Relaxed structures: WIr3O8

One point defect at a time was put into WIr3O8: O vacancy (site 3 of 3); Ir vacancy (site 1 of 2); N interstitial. The perfect cell has 24 atoms. Its lattice was held, and the atoms relaxed.

WIr3O8 (Immm), relaxed in PBE (VASP):
{"group": "Immm", "cell": {"a": 6.329, "b": 6.481, "c": 6.553}, "sites": [["Ir", "2d", 0, 0.5, 0], ["Ir", "4e", 0.2487, 0, 0], ["O", "4g", 0, 0.1936, 0], ["O", "4h", 0, 0.3042, 0.5], ["O", "8m", 0.2396, 0, 0.3088], ["W", "2c", 0, 0, 0.5]]}

A neutral O vacancy (site 3 of 3) in WIr3O8 (Immm), 24-atom cell, relaxed in PBE (VASP):
23
Lattice="6.3294 0 0 0 0 -6.4809 0 6.5529 0" pbc="T T T"
Ir 1.573 0 -6.466
Ir 4.756 0 -6.466
O 1.504 2.024 -6.45
O 4.825 2.024 -6.45
O 1.504 4.528 -6.45
O 4.825 4.528 -6.45
W 0 3.276 -6.449
O 0 0 -5.211
O 3.165 0 -5.201
O 3.165 3.276 -4.513
O 1.637 1.259 -3.254
O 4.693 1.259 -3.254
Ir 1.505 3.276 -3.301
Ir 4.825 3.276 -3.301
O 1.637 5.294 -3.254
O 4.693 5.294 -3.254
Ir 0 0 -3.228
W 3.165 0 -3.233
O 0 3.276 -1.977
O 3.165 3.276 -2.013
O 3.165 0 -1.263
O 0 0 -1.243
Ir 3.165 3.276 -0.022

A neutral Ir vacancy (site 1 of 2) in WIr3O8 (Immm), 24-atom cell, relaxed in PBE (VASP):
{"group": "Pmmm", "cell": {"a": 6.329, "b": 6.481, "c": 6.553}, "sites": [["Ir", "1d", 0.5, 0, 0.5], ["Ir", "2i", 0.2425, 0, 0], ["Ir", "2l", 0.2542, 0.5, 0.5], ["O", "2m", 0, 0.1838, 0], ["O", "2n", 0, 0.3068, 0.5], ["O", "2o", 0.5, 0.1887, 0], ["O", "2p", 0.5, 0.3055, 0.5], ["O", "4w", 0.2387, 0, 0.3087], ["O", "4x", 0.2847, 0.5, 0.2028], ["W", "1c", 0, 0, 0.5], ["W", "1f", 0.5, 0.5, 0]]}

A neutral N interstitial in WIr3O8 (Immm), 24-atom cell, relaxed in PBE (VASP):
25
Lattice="6.3294 0 0 0 0 -6.4809 0 6.5529 0" pbc="T T T"
W 0 3.129 -6.459
O 1.536 4.367 -6.468
O 4.793 4.367 -6.468
N 0 0.017 -5.384
O 3.165 6.528 -5.231
O 0 1.211 -4.801
O 3.165 3.224 -4.511
O 0 3.503 -4.509
O 1.632 5.347 -3.318
O 4.697 5.347 -3.318
W 3.165 0.027 -3.244
Ir 0 0.052 -3.186
Ir 1.591 3.328 -3.237
Ir 4.738 3.328 -3.237
O 1.706 1.307 -3.074
O 4.624 1.307 -3.074
O 0 3.316 -1.964
O 3.165 3.282 -1.993
O 3.165 6.318 -1.354
O 0 6.243 -1.296
O 1.525 1.878 -0.134
O 4.805 1.878 -0.134
Ir 3.165 3.138 -0.032
Ir 1.586 6.374 -0.046
Ir 4.743 6.374 -0.046
